RbGaGeBrCl5 (P1)

RbGaGeBrCl5 was built from RbScGeBr6 (P312) by replacing Sc by Ga, then replacing 83.3% of the Br by Cl in an ordered pattern.

Structure relaxed by PBEsol in our DFT code. Also run on that structure: the hybrid HSE06 (VASP). Relaxed separately: the machine-learned potential MACE-MPA-0.

Computing times, on virtual CPUs of a shared AMD EPYC server
Method | k-points | One run
PBEsol (our DFT code) | 4×4×3 | 44 s on 1 CPU
TPSSh (VASP) | 2×2×2 | not given
HSE06 (VASP) | 2×2×2 | not given
MACE-MPA-0 | n/a | under 1 s on 1 CPU
One run is the wall time to compute the 9-atom cell from scratch, at fixed geometry with those k-points, plus any analysis of its bands, orbitals and charges, which differs between methods.

The formation energy's elemental references include the Br2 molecule.

Method | Band gap (eV) | Formation energy (eV/atom) | Volume per atom (Å³) | Mean static permittivity
PBEsol | 2.65 | −1.223 | 30.33 | 13.6
HSE06 | 3.81 | n/a | n/a | n/a
MACE-MPA-0 | n/a | −1.287 | 32.94 | n/a

In PBEsol the gap is indirect; the valence edge is mainly Cl p and Ge s; the conduction edge is mainly Ga s and Cl p. LDA in the program VASP disagrees on the volume per atom, giving 27.55 Å³. r2SCAN in our DFT code has no result, as its relaxation didn't settle in 14 steps.

At 0 K, PBEsol finds no imaginary vibration at the zone centre.

{"space_group": "P1 (No. 1)", "abc_angstrom": [6.492, 6.703, 7.156], "angles": [88.45, 86.48, 61.43], "sites": [["Ga", "1a", 0.3295, 0.3346, 0.4874], ["Ge", "1a", 0.6638, 0.6676, 0.4905], ["Cl", "1a", 0.3185, 0.0542, 0.314], ["Cl", "1a", 0.0667, 0.6278, 0.3041], ["Cl", "1a", 0.6569, 0.31, 0.3166], ["Cl", "1a", 0.3713, 0.5924, 0.6941], ["Cl", "1a", 0.9902, 0.3965, 0.6913], ["Br", "1a", 0.5758, 0.0168, 0.7223], ["Rb", "1a", 0.0274, 0, 0.9797]]}